Relaxed structures: Bi2Te3

Biaxial strain was applied to a sheet of Bi2Te3 in its plane. Positive strain is tensile. Only the atoms relaxed in the strained cells.

A sheet of Bi2Te3, +0.75% biaxial strain in its plane, relaxed in PBE (GPAW):
5
Lattice="2.2253 -3.8543 0 2.2253 3.8543 0 0 0 20.5116" pbc="T T F"
Te 2.225 1.285 6.499
Bi 2.225 -1.285 8.207
Te 0 0 10.256
Bi 2.225 1.285 12.305
Te 2.225 -1.285 14.012

A sheet of Bi2Te3, +1.5% biaxial strain in its plane, relaxed in PBE (GPAW):
5
Lattice="2.2418 -3.883 0 2.2418 3.883 0 0 0 20.5116" pbc="T T F"
Te 2.242 1.294 6.529
Bi 2.242 -1.294 8.221
Te 0 0 10.256
Bi 2.242 1.294 12.291
Te 2.242 -1.294 13.983

A sheet of Bi2Te3, +2.25% biaxial strain in its plane, relaxed in PBE (GPAW):
5
Lattice="2.2584 -3.9117 0 2.2584 3.9117 0 0 0 20.5116" pbc="T T F"
Te 2.258 1.304 6.558
Bi 2.258 -1.304 8.234
Te 0 0 10.256
Bi 2.258 1.304 12.278
Te 2.258 -1.304 13.954
